Relaxed structures: Zn4S3Se

One point defect at a time was put into Zn4S3Se: Zn vacancy (site 1 of 4); Zn vacancy (site 4 of 4). The perfect cell has 32 atoms. Its lattice was held, and the atoms relaxed.

Zn4S3Se (P3m1), relaxed in LDA (Quantum ESPRESSO):
{"group": "P3m1", "cell": {"a": 3.786, "c": 12.417}, "sites": [["S", "1a", 0, 0, 0.9379], ["S", "1b", "1/3", "2/3", 0.1823], ["S", "1b", "1/3", "2/3", 0.6929], ["Se", "1c", "2/3", "1/3", 0.4359], ["Zn", "1a", 0, 0, 0.7526], ["Zn", "1b", "1/3", "2/3", 0.5092], ["Zn", "1b", "1/3", "2/3", 0.9975], ["Zn", "1c", "2/3", "1/3", 0.2417]]}

A neutral Zn vacancy (site 1 of 4) in Zn4S3Se (P3m1), 32-atom cell, spin-polarized, relaxed in LDA (Quantum ESPRESSO):
{"group": "P3m1", "cell": {"a": 7.572, "c": 12.417}, "sites": [["S", "1a", 0, 0, 0.9281], ["S", "1c", "2/3", "1/3", 0.1815], ["S", "1c", "2/3", "1/3", 0.6948], ["S", "3d", 0.0015, 0.5007, 0.9379], ["S", "3d", 0.1636, 0.3272, 0.6958], ["S", "3d", 0.1666, 0.3333, 0.1815], ["Se", "1b", "1/3", "2/3", 0.436], ["Se", "3d", 0.3323, 0.1662, 0.4361], ["Zn", "1b", "1/3", "2/3", 0.2392], ["Zn", "1c", "2/3", "1/3", 0.513], ["Zn", "1c", "2/3", "1/3", 0.9939], ["Zn", "3d", 0.007, 0.5035, 0.7516], ["Zn", "3d", 0.1611, 0.3222, 0.9934], ["Zn", "3d", 0.1669, 0.3338, 0.5174], ["Zn", "3d", 0.333, 0.1665, 0.2398]]}

A neutral Zn vacancy (site 4 of 4) in Zn4S3Se (P3m1), 32-atom cell, spin-polarized, relaxed in LDA (Quantum ESPRESSO):
{"group": "P3m1", "cell": {"a": 7.572, "c": 12.417}, "sites": [["S", "1a", 0, 0, 0.1702], ["S", "1a", 0, 0, 0.6944], ["S", "1b", "1/3", "2/3", 0.9403], ["S", "3d", 0.0014, 0.5007, 0.1823], ["S", "3d", 0.3275, 0.1637, 0.941], ["S", "3d", 0.5001, 0.0003, 0.6938], ["Se", "1c", "2/3", "1/3", 0.435], ["Se", "3d", 0.1663, 0.3326, 0.4339], ["Zn", "1a", 0, 0, 0.5122], ["Zn", "1b", "1/3", "2/3", 0.756], ["Zn", "1c", "2/3", "1/3", 0.2374], ["Zn", "3d", 0.0009, 0.5005, 0.5111], ["Zn", "3d", 0.1608, 0.3216, 0.2354], ["Zn", "3d", 0.3337, 0.1669, 0.7596], ["Zn", "3d", 0.5036, 0.0072, 0.9953]]}
